Crystal record: Ta2Nb3Ge (Cmmm)

Ta2Nb3Ge was modelled from Nb5Ge (Cmmm) by replacing 40% of the Nb by Ta in an ordered pattern.

We optimised the atoms and lattice with plane-wave r2SCAN in VASP, keeping the symmetry. For comparison we relaxed it with PBEsol (GPAW) and the machine-learned potential PET-OMat-S.

Computing times, on virtual CPUs of a shared Intel Xeon server
Method | k-points | One run
r2SCAN (VASP) | 8×8×10 | not given
r2SCAN (GPAW) | 8×8×10 | 6.1 min on 8 CPUs
PBEsol (GPAW) | 8×8×10 | 2 min on 4 CPUs
OFR2 (VASP) | 8×8×10 | not given
PET-OMat-S | n/a | under 1 s on 1 CPU
One run is the wall time to compute the 6-atom cell from scratch, at fixed geometry with those k-points, plus any analysis of its bands, orbitals and charges, which differs between methods.

The density of states is a broadened average over interpolated bands, and can be 20% or more from the value at the Fermi level itself.

The crystal is orthorhombic, Cmmm (No. 65), with a = 4.480 Å, b = 13.536 Å, c = 3.464 Å. Its sites are Ge 2c (0, 1/2, 1/2); Nb 2a (0, 0, 0), 4i (0, 0.3359, 0); Ta 4j (0, 0.1623, 1/2).

At 0 K, PET-OMat-S finds no imaginary vibration in a supercell of 12 atoms.

Property | Method and value
Formation energy (eV/atom) | r2SCAN gives −0.163, PBEsol gives −0.160, PET-OMat-S gives −0.129
Volume per atom (Å³) | r2SCAN gives 17.50, PBEsol gives 17.06, PET-OMat-S gives 17.79
Bulk modulus (GPa) | PET-OMat-S gives 171
Density of states within 0.4 eV of E_F (states/eV per atom) | r2SCAN gives 0.81, PBEsol gives 0.89

It has no band gap in r2SCAN, and the states at the Fermi level are mainly Nb d and Ta d.